Computed properties of Sr5AgZn4 (P4/mmm)

The starting structure is a calculated one from the Alexandria database (agm003643314).

How was it computed?
r2SCAN: meta-GGA DFT (our DFT code), gave the structure
HSE06: hybrid DFT (our DFT code), at the r2SCAN geometry
PBEsol: plane-wave DFT (our DFT code), relaxed for itself
PET-OMAD-S: machine-learned potential, relaxed for itself

Computing times, on virtual CPUs of a shared AMD EPYC server
Method | k-points | One run
r2SCAN (our DFT code) | 8×8×2 | 84 s on 1 CPU
r2SCAN (VASP) | 8×8×2 | not given
PBEsol (our DFT code) | 8×8×2 | 63 s on 1 CPU
r2SCAN (our DFT code, second run) | 8×8×2 | 49 s on 1 CPU
HSE06 (our DFT code) | 8×8×2 | 62 s on 6 CPUs
PET-OMAD-S | n/a | under 1 s on 1 CPU
One run is the wall time to compute the 10-atom cell from scratch, at fixed geometry with those k-points, plus any analysis of its bands, orbitals and charges, which differs between methods.

HSE06 tends to make a metal's bands too wide and its moments too large, so a GGA is often nearer to measurement. The density of states is a broadened average over interpolated bands, and can be 20% or more from the value at the Fermi level itself.

What does the calculation predict?
Property | r2SCAN | HSE06 | PBEsol | PET-OMAD-S
Formation energy (eV/atom) | −0.178 | n/a | −0.157 | −0.170
Volume per atom (Å³) | 29.34 | n/a | 28.04 | 27.97
Bulk modulus (GPa) | n/a | n/a | 30 | 29
Density of states at E_F (states/eV per atom) | 0.69 | 0.61 | 0.70 | n/a
Highest phonon at Γ (cm⁻¹) | n/a | n/a | 121 | 123

It has no band gap in r2SCAN, and the states at the Fermi level are mainly Sr d and Zn p. It has none in HSE06 either.

What is known of its stability?
At 0 K, PBEsol finds no imaginary vibration at the zone centre.

Where are the atoms?
The crystal is tetragonal (P4/mmm). Its primitive cell in POSCAR format:
Sr5AgZn4
1.0
3.8515 0 0
0 3.8515 0
0 0 19.7789
Zn Sr Ag
4 5 1
Direct
0.5 0.5 0.0999
0.5 0.5 0.9001
0.5 0.5 0.2996
0.5 0.5 0.7004
0 0 0
0 0 0.1996
0 0 0.8004
0 0 0.3988
0 0 0.6012
0.5 0.5 0.5